Relaxed structures: In3PAs2

Films of In3PAs2 with (100) faces were cut to different thicknesses. Each has the bulk's composition, and bare surfaces. Indices refer to the conventional cell of the ordered crystal (Imm2). On the cubic axes of the simpler crystal in which P and As aren't told apart, (100) is of the type {110}. The in-plane lattice was held at the bulk's, and all atoms relaxed.

The (100) surface of In3PAs2 (Imm2), 4.3 Å film, relaxed in PBEsol (VASP):
12
Lattice="12.775 0 0 0 6.015 0 0 0 15.1293" pbc="T T F"
As 2.152 2.783 6.168
As 10.623 2.783 6.168
P 6.387 2.783 6.363
In 0 1.706 7.201
In 4.283 1.739 7.281
In 8.492 1.739 7.281
In 2.104 4.746 7.849
In 10.671 4.746 7.849
In 6.387 4.714 7.928
P 0 5.791 8.767
As 4.236 5.791 8.961
As 8.539 5.791 8.961

The (100) surface of In3PAs2 (Imm2), 6.4 Å film, relaxed in PBEsol (VASP):
18
Lattice="12.775 0 0 0 6.015 0 0 0 17.2587" pbc="T T F"
As 2.115 3.044 6.224
As 10.66 3.044 6.224
P 6.387 3.031 6.319
In 0 1.66 6.897
In 4.293 1.752 6.878
In 8.482 1.752 6.878
In 2.075 4.248 8.629
In 6.387 4.201 8.629
In 10.7 4.248 8.629
P 0 5.794 8.629
As 4.252 5.793 8.629
As 8.522 5.793 8.629
In 0 1.66 10.362
In 4.293 1.752 10.381
In 8.482 1.752 10.381
P 6.387 3.031 10.94
As 2.115 3.044 11.034
As 10.66 3.044 11.034

The (100) surface of In3PAs2 (Imm2), 8.5 Å film, relaxed in PBEsol (VASP):
24
Lattice="12.775 0 0 0 6.015 0 0 0 19.388" pbc="T T F"
As 2.122 3.026 6.187
As 10.653 3.026 6.187
P 6.387 3.025 6.315
In 0 1.743 7.03
In 4.293 1.81 7.01
In 8.482 1.81 7.01
In 6.387 4.305 8.518
In 2.082 4.386 8.46
In 10.693 4.386 8.46
P 0 5.866 8.698
As 4.262 5.866 8.72
As 8.513 5.866 8.72
As 2.126 2.858 10.668
P 6.387 2.859 10.69
As 10.649 2.858 10.668
In 0 1.297 10.87
In 4.305 1.378 10.928
In 8.47 1.378 10.928
In 2.095 4.818 12.378
In 6.387 4.75 12.358
In 10.68 4.818 12.378
P 0 0.018 13.073
As 4.265 0.018 13.201
As 8.51 0.018 13.201
